Relaxed structures: TiP2O6F2

In TiP2O6F2, one P atom in 6 was replaced by Si, Ge or Sb. All runs used one cell of 33 atoms, in which the atoms and the lattice relaxed.

TiP2O6F2 (P-3), relaxed in r2SCAN+rVV10:
{"group": "P-3", "cell": {"a": 5.058, "c": 6.325}, "sites": [["F", "2d", "1/3", "2/3", 0.4845], ["O", "6g", 0.0917, 0.3478, 0.1765], ["P", "2d", "1/3", "2/3", 0.2407], ["Ti", "1a", 0, 0, 0]]}

TiP2O6F2 (P-3), relaxed in HSE06+D3(BJ):
{"group": "P-3", "cell": {"a": 5.077, "c": 6.321}, "sites": [["F", "2d", "1/3", "2/3", 0.4829], ["O", "6g", 0.1018, 0.3471, 0.1759], ["P", "2d", "1/3", "2/3", 0.24], ["Ti", "1a", 0, 0, 0]]}

Si substituting for P in TiP2O6F2 (P-3), 1 in 6, spin-polarized, relaxed in r2SCAN+D3(BJ):
{"group": "R3", "cell": {"a": 9.113, "c": 17.599}, "sites": [["F", "3a", 0, 0, 0.1601], ["F", "3a", 0, 0, 0.4851], ["F", "3a", 0, 0, 0.8264], ["F", "9b", 0.0014, 0.3334, 0.508], ["O", "9b", 0, 0.4921, 0.0635], ["O", "9b", 0.0012, 0.4944, 0.731], ["O", "9b", 0.0012, 0.8336, 0.604], ["O", "9b", 0.0025, 0.8421, 0.9371], ["O", "9b", 0.16, 0.3342, 0.7312], ["O", "9b", 0.1608, 0.1575, 0.2706], ["P", "3a", 0, 0, 0.2479], ["P", "3a", 0, 0, 0.9142], ["P", "9b", 0.0001, 0.3351, 0.7534], ["Si", "3a", 0, 0, 0.5749], ["Ti", "9b", 0.0001, 0.6729, 0.6648]]}

Si substituting for P in TiP2O6F2 (P-3), 1 in 6, spin-polarized, relaxed in rVV10:
{"group": "R3", "cell": {"a": 9.215, "c": 17.661}, "sites": [["F", "3a", 0, 0, 0.1503], ["F", "3a", 0, 0, 0.4911], ["F", "3a", 0, 0, 0.8249], ["F", "9b", 0.0003, 0.3347, 0.8432], ["O", "9b", 0, 0.4924, 0.7309], ["O", "9b", 0.001, 0.8337, 0.2703], ["O", "9b", 0.0011, 0.4945, 0.3981], ["O", "9b", 0.0016, 0.8414, 0.603], ["O", "9b", 0.1604, 0.3343, 0.3987], ["O", "9b", 0.161, 0.158, 0.9367], ["P", "3a", 0, 0, 0.5803], ["P", "3a", 0, 0, 0.914], ["P", "9b", 0.0001, 0.3351, 0.4205], ["Si", "3a", 0, 0, 0.2409], ["Ti", "9b", 0.0002, 0.6733, 0.3314]]}

Si substituting for P in TiP2O6F2 (P-3), 1 in 6, spin-polarized, relaxed in r2SCAN+rVV10:
{"group": "R3", "cell": {"a": 9.116, "c": 17.379}, "sites": [["F", "3a", 0, 0, 0.158], ["F", "3a", 0, 0, 0.4829], ["F", "3a", 0, 0, 0.8243], ["F", "9b", 0.0001, 0.3347, 0.1768], ["O", "9b", 0.0004, 0.4923, 0.0643], ["O", "9b", 0.0006, 0.8332, 0.6032], ["O", "9b", 0.0016, 0.4946, 0.7317], ["O", "9b", 0.0018, 0.8418, 0.9363], ["O", "9b", 0.1598, 0.3338, 0.732], ["O", "9b", 0.1611, 0.1573, 0.2699], ["P", "3a", 0, 0, 0.247], ["P", "3a", 0, 0, 0.9133], ["P", "9b", 0.0001, 0.3351, 0.7544], ["Si", "3a", 0, 0, 0.5738], ["Ti", "9b", 0.0001, 0.6729, 0.6648]]}

Ge substituting for P in TiP2O6F2 (P-3), 1 in 6, spin-polarized, relaxed in r2SCAN+D3(BJ):
{"group": "R3", "cell": {"a": 9.169, "c": 17.65}, "sites": [["F", "3a", 0, 0, 0.1409], ["F", "3a", 0, 0, 0.4951], ["F", "3a", 0, 0, 0.8291], ["F", "9b", 0.0067, 0.3368, 0.1743], ["Ge", "3a", 0, 0, 0.2377], ["O", "9b", 0.0016, 0.8226, 0.2681], ["O", "9b", 0.0029, 0.4943, 0.3998], ["O", "9b", 0.0089, 0.8469, 0.6057], ["O", "9b", 0.1575, 0.3337, 0.0619], ["O", "9b", 0.1597, 0.3337, 0.3976], ["O", "9b", 0.1637, 0.1515, 0.9395], ["P", "3a", 0, 0, 0.5827], ["P", "3a", 0, 0, 0.9167], ["P", "9b", 0.0002, 0.3328, 0.7532], ["Ti", "9b", 0, 0.6699, 0.3325]]}

Ge substituting for P in TiP2O6F2 (P-3), 1 in 6, spin-polarized, relaxed in rVV10:
{"group": "R3", "cell": {"a": 9.276, "c": 17.699}, "sites": [["F", "3a", 0, 0, 0.1606], ["F", "3a", 0, 0, 0.4715], ["F", "3a", 0, 0, 0.8266], ["F", "9b", 0.0069, 0.3368, 0.5096], ["Ge", "3a", 0, 0, 0.57], ["O", "9b", 0.0019, 0.8216, 0.6005], ["O", "9b", 0.0028, 0.4943, 0.7338], ["O", "9b", 0.0094, 0.847, 0.9386], ["O", "9b", 0.1581, 0.3341, 0.3958], ["O", "9b", 0.1602, 0.3337, 0.7317], ["O", "9b", 0.1638, 0.1517, 0.2723], ["P", "3a", 0, 0, 0.2495], ["P", "3a", 0, 0, 0.9156], ["P", "9b", 0, 0.3328, 0.0871], ["Ti", "9b", 0.0001, 0.6698, 0.6659]]}

Ge substituting for P in TiP2O6F2 (P-3), 1 in 6, spin-polarized, relaxed in r2SCAN+rVV10:
{"group": "R3", "cell": {"a": 9.173, "c": 17.407}, "sites": [["F", "3a", 0, 0, 0.1384], ["F", "3a", 0, 0, 0.4927], ["F", "3a", 0, 0, 0.8269], ["F", "9b", 0.0064, 0.3365, 0.1766], ["Ge", "3a", 0, 0, 0.2366], ["O", "9b", 0.0013, 0.8224, 0.2671], ["O", "9b", 0.0033, 0.4945, 0.4005], ["O", "9b", 0.0083, 0.8465, 0.6049], ["O", "9b", 0.1575, 0.3337, 0.0627], ["O", "9b", 0.1598, 0.3334, 0.3985], ["O", "9b", 0.1637, 0.1516, 0.9388], ["P", "3a", 0, 0, 0.5816], ["P", "3a", 0, 0, 0.9157], ["P", "9b", 0.0001, 0.3327, 0.7543], ["Ti", "9b", 0.0033, 0.6668, 0.9992]]}

Sb substituting for P in TiP2O6F2 (P-3), 1 in 6, relaxed in r2SCAN+D3(BJ) (doubtful):
{"group": "R3", "cell": {"a": 8.861, "c": 19.499}, "sites": [["F", "3a", 0, 0, 0.1536], ["F", "3a", 0, 0, 0.5141], ["F", "3a", 0, 0, 0.8439], ["F", "9b", 0.016, 0.3399, 0.1574], ["O", "9b", 0.0462, 0.8638, 0.9439], ["O", "9b", 0.0725, 0.8848, 0.6148], ["O", "9b", 0.0763, 0.8469, 0.2715], ["O", "9b", 0.1794, 0.3836, 0.7265], ["O", "9b", 0.1869, 0.3921, 0.0527], ["O", "9b", 0.1879, 0.3837, 0.3944], ["P", "3a", 0, 0, 0.5932], ["P", "3a", 0, 0, 0.9231], ["P", "9b", 0.0006, 0.3277, 0.4116], ["Sb", "3a", 0, 0, 0.249], ["Ti", "9b", 0.0025, 0.6593, 0.3349]]}

Sb substituting for P in TiP2O6F2 (P-3), 1 in 6, relaxed in rVV10:
{"group": "R3", "cell": {"a": 8.978, "c": 19.492}, "sites": [["F", "3a", 0, 0, 0.1749], ["F", "3a", 0, 0, 0.4842], ["F", "3a", 0, 0, 0.8451], ["F", "9b", 0.016, 0.3399, 0.4931], ["O", "9b", 0.0451, 0.8631, 0.2765], ["O", "9b", 0.0714, 0.884, 0.9475], ["O", "9b", 0.0767, 0.8456, 0.6037], ["O", "9b", 0.1788, 0.3821, 0.0607], ["O", "9b", 0.1865, 0.3912, 0.3866], ["O", "9b", 0.188, 0.3827, 0.7287], ["P", "3a", 0, 0, 0.2555], ["P", "3a", 0, 0, 0.9258], ["P", "9b", 0.001, 0.3278, 0.7458], ["Sb", "3a", 0, 0, 0.5815], ["Ti", "9b", 0.002, 0.659, 0.6683]]}

Sb substituting for P in TiP2O6F2 (P-3), 1 in 6, relaxed in r2SCAN+rVV10:
{"group": "R3", "cell": {"a": 8.838, "c": 19.438}, "sites": [["F", "3a", 0, 0, 0.1767], ["F", "3a", 0, 0, 0.4867], ["F", "3a", 0, 0, 0.8468], ["F", "9b", 0.0159, 0.3397, 0.4912], ["O", "9b", 0.0485, 0.8649, 0.277], ["O", "9b", 0.0741, 0.8857, 0.9479], ["O", "9b", 0.0784, 0.8479, 0.6048], ["O", "9b", 0.1801, 0.3854, 0.0599], ["O", "9b", 0.188, 0.3942, 0.3862], ["O", "9b", 0.189, 0.3856, 0.7281], ["P", "3a", 0, 0, 0.2561], ["P", "3a", 0, 0, 0.9262], ["P", "9b", 0.0007, 0.3276, 0.7452], ["Sb", "3a", 0, 0, 0.5824], ["Ti", "9b", 0.0025, 0.6592, 0.6682]]}

Sb substituting for P in TiP2O6F2 (P-3), 1 in 6, relaxed in HSE06+D3(BJ):
{"group": "R3", "cell": {"a": 8.867, "c": 19.433}, "sites": [["F", "3a", 0, 0, 0.1774], ["F", "3a", 0, 0, 0.4865], ["F", "3a", 0, 0, 0.8476], ["F", "9b", 0.0159, 0.3404, 0.4907], ["O", "9b", 0.0415, 0.8612, 0.2773], ["O", "9b", 0.0692, 0.8827, 0.9483], ["O", "9b", 0.0709, 0.8446, 0.6049], ["O", "9b", 0.1781, 0.3795, 0.0602], ["O", "9b", 0.1848, 0.3876, 0.386], ["O", "9b", 0.186, 0.3798, 0.7274], ["P", "3a", 0, 0, 0.2564], ["P", "3a", 0, 0, 0.9267], ["P", "9b", 0.0006, 0.328, 0.7449], ["Sb", "3a", 0, 0, 0.5817], ["Ti", "9b", 0.0026, 0.6594, 0.6682]]}
